Relaxed structures: LiCoO2

In LiCoO2, every Li atom was replaced by Na or Ag. Each began in the structure of LiCoO2, and the atoms and the lattice relaxed within its symmetry.

LiCoO2 (R-3m), relaxed in WC (Quantum ESPRESSO):
{"group": "R-3m", "cell": {"a": 2.819, "c": 13.846}, "sites": [["Co", "3b", 0, 0, 0.5], ["Li", "3a", 0, 0, 0], ["O", "6c", 0, 0, 0.2391]]}

LiCoO2 (R-3m), relaxed in LAK (VASP):
{"group": "R-3m", "cell": {"a": 2.844, "c": 14.106}, "sites": [["Co", "3b", 0, 0, 0.5], ["Li", "3a", 0, 0, 0], ["O", "6c", 0, 0, 0.2402]]}

AgCoO2 (R-3m), unstable to distortion according to a learned potential, relaxed in PBE (VASP):
{"group": "R-3m", "cell": {"a": 2.848, "c": 18.728}, "sites": [["Ag", "3a", 0, 0, 0], ["Co", "3b", 0, 0, 0.5], ["O", "6c", 0, 0, 0.219]]}

AgCoO2 (R-3m), unstable to distortion according to a learned potential, relaxed in WC (Quantum ESPRESSO):
{"group": "R-3m", "cell": {"a": 2.804, "c": 18.341}, "sites": [["Ag", "3a", 0, 0, 0], ["Co", "3b", 0, 0, 0.5], ["O", "6c", 0, 0, 0.22]]}

AgCoO2 (R-3m), unstable to distortion according to a learned potential, relaxed in PBEsol (SIESTA):
{"group": "R-3m", "cell": {"a": 2.808, "c": 18.133}, "sites": [["Ag", "3a", 0, 0, 0], ["Co", "3b", 0, 0, 0.5], ["O", "6c", 0, 0, 0.2207]]}
